Relaxed structures: AgCuIn2Bi2

One point defect at a time was put into AgCuIn2Bi2: Ag vacancy; Bi-on-Ag antisite. The perfect cell has 36 atoms. Its lattice was held, and the atoms relaxed.

AgCuIn2Bi2 (F222), relaxed in r2SCAN+rVV10:
{"group": "F222", "cell": {"a": 5.595, "b": 9.786, "c": 10.142}, "sites": [["Ag", "4b", 0, 0, 0.5], ["Bi", "8i", 0.25, 0.0891, 0.25], ["Cu", "4a", 0, 0, 0], ["In", "8h", 0.25, 0.25, 0.5852]]}

A neutral Ag vacancy in AgCuIn2Bi2 (F222), 36-atom cell, relaxed in r2SCAN:
{"group": "C222", "cell": {"a": 10.235, "b": 16.869, "c": 9.856}, "sites": [["Ag", "2b", 0, 0.5, 0], ["Ag", "4g", 0, 0.1665, 0], ["Ag", "4h", 0, 0.3395, 0.5], ["Bi", "4k", 0.25, 0.25, 0.5838], ["Bi", "4k", 0.25, 0.25, 0.9041], ["Bi", "8l", 0.2264, 0.0802, 0.4134], ["Bi", "8l", 0.2499, 0.4151, 0.0873], ["Cu", "2a", 0, 0, 0], ["Cu", "2c", 0, 0.5, 0.5], ["Cu", "4g", 0, 0.3338, 0], ["Cu", "4h", 0, 0.1729, 0.5], ["In", "8l", 0.076, 0.0824, 0.7404], ["In", "8l", 0.0821, 0.4187, 0.7477], ["In", "8l", 0.0847, 0.2533, 0.2491]]}

A neutral Ag vacancy in AgCuIn2Bi2 (F222), 36-atom cell, relaxed in PBEsol:
{"group": "C222", "cell": {"a": 10.12, "b": 16.679, "c": 9.748}, "sites": [["Ag", "2b", 0, 0.5, 0], ["Ag", "4g", 0, 0.1665, 0], ["Ag", "4h", 0, 0.3393, 0.5], ["Bi", "4k", 0.25, 0.25, 0.585], ["Bi", "4k", 0.25, 0.25, 0.9059], ["Bi", "8l", 0.2314, 0.0809, 0.4142], ["Bi", "8l", 0.2494, 0.0842, 0.0883], ["Cu", "2a", 0, 0, 0], ["Cu", "2c", 0, 0.5, 0.5], ["Cu", "4g", 0, 0.3337, 0], ["Cu", "4h", 0, 0.1727, 0.5], ["In", "8l", 0.0782, 0.0824, 0.7407], ["In", "8l", 0.0857, 0.2531, 0.2495], ["In", "8l", 0.0863, 0.4186, 0.7488]]}

A neutral Ag vacancy in AgCuIn2Bi2 (F222), 36-atom cell, relaxed in r2SCAN+rVV10:
{"group": "C222", "cell": {"a": 10.142, "b": 16.786, "c": 9.786}, "sites": [["Ag", "2b", 0, 0.5, 0], ["Ag", "4g", 0, 0.1666, 0], ["Ag", "4h", 0, 0.3395, 0.5], ["Bi", "4k", 0.25, 0.25, 0.5839], ["Bi", "4k", 0.25, 0.25, 0.9042], ["Bi", "8l", 0.2273, 0.0802, 0.4137], ["Bi", "8l", 0.25, 0.0848, 0.0877], ["Cu", "2a", 0, 0, 0], ["Cu", "2c", 0, 0.5, 0.5], ["Cu", "4g", 0, 0.3338, 0], ["Cu", "4h", 0, 0.1726, 0.5], ["In", "8l", 0.0771, 0.0823, 0.7406], ["In", "8l", 0.0836, 0.4187, 0.7481], ["In", "8l", 0.0855, 0.2533, 0.2492]]}

A neutral Bi-on-Ag antisite in AgCuIn2Bi2 (F222), 36-atom cell, relaxed in r2SCAN:
{"group": "C222", "cell": {"a": 10.235, "b": 16.869, "c": 9.856}, "sites": [["Ag", "2b", 0, 0.5, 0], ["Ag", "4g", 0, 0.168, 0], ["Ag", "4h", 0, 0.3293, 0.5], ["Bi", "2d", 0, 0, 0.5], ["Bi", "4k", 0.25, 0.25, 0.5907], ["Bi", "4k", 0.25, 0.25, 0.9099], ["Bi", "8l", 0.2259, 0.4169, 0.4047], ["Bi", "8l", 0.2458, 0.4158, 0.0897], ["Cu", "2a", 0, 0, 0], ["Cu", "2c", 0, 0.5, 0.5], ["Cu", "4g", 0, 0.3323, 0], ["Cu", "4h", 0, 0.171, 0.5], ["In", "8l", 0.0831, 0.414, 0.7543], ["In", "8l", 0.087, 0.2457, 0.251], ["In", "8l", 0.0978, 0.0851, 0.7652]]}

A neutral Bi-on-Ag antisite in AgCuIn2Bi2 (F222), 36-atom cell, relaxed in PBEsol:
{"group": "C222", "cell": {"a": 10.12, "b": 16.679, "c": 9.748}, "sites": [["Ag", "2b", 0, 0.5, 0], ["Ag", "4g", 0, 0.1681, 0], ["Ag", "4h", 0, 0.3302, 0.5], ["Bi", "2d", 0, 0, 0.5], ["Bi", "4k", 0.25, 0.25, 0.5914], ["Bi", "4k", 0.25, 0.25, 0.9114], ["Bi", "8l", 0.2297, 0.4157, 0.4059], ["Bi", "8l", 0.2474, 0.4164, 0.0895], ["Cu", "2a", 0, 0, 0], ["Cu", "2c", 0, 0.5, 0.5], ["Cu", "4g", 0, 0.3327, 0], ["Cu", "4h", 0, 0.1709, 0.5], ["In", "8l", 0.0841, 0.4147, 0.7533], ["In", "8l", 0.088, 0.2463, 0.2509], ["In", "8l", 0.0987, 0.0854, 0.7644]]}

A neutral Bi-on-Ag antisite in AgCuIn2Bi2 (F222), 36-atom cell, relaxed in r2SCAN+rVV10:
{"group": "C222", "cell": {"a": 10.142, "b": 16.786, "c": 9.786}, "sites": [["Ag", "2b", 0, 0.5, 0], ["Ag", "4g", 0, 0.1681, 0], ["Ag", "4h", 0, 0.3294, 0.5], ["Bi", "2d", 0, 0, 0.5], ["Bi", "4k", 0.25, 0.25, 0.5913], ["Bi", "4k", 0.25, 0.25, 0.9103], ["Bi", "8l", 0.227, 0.4166, 0.4046], ["Bi", "8l", 0.2467, 0.416, 0.0894], ["Cu", "2a", 0, 0, 0], ["Cu", "2c", 0, 0.5, 0.5], ["Cu", "4g", 0, 0.3325, 0], ["Cu", "4h", 0, 0.1708, 0.5], ["In", "8l", 0.0839, 0.4142, 0.754], ["In", "8l", 0.0879, 0.2461, 0.2509], ["In", "8l", 0.098, 0.0855, 0.7644]]}
